Relaxed structures: La3NbO7

In La3NbO7, a fraction x of the La atoms was replaced by Y. Every composition used one cell of 22 atoms with 6 of these sites, and the atoms and the lattice relaxed.

Y3NbO7 (Cmcm), unstable to distortion according to a learned potential, relaxed in PBEsol (VASP):
{"group": "Cmcm", "cell": {"a": 10.484, "b": 7.233, "c": 7.424}, "sites": [["Nb", "4b", 0, 0.5, 0], ["O", "4c", 0, 0.4171, 0.25], ["O", "8g", 0.1321, 0.0222, 0.25], ["O", "16h", 0.1297, 0.3065, 0.5371], ["Y", "4a", 0, 0, 0], ["Y", "8g", 0.228, 0.2904, 0.25]]}
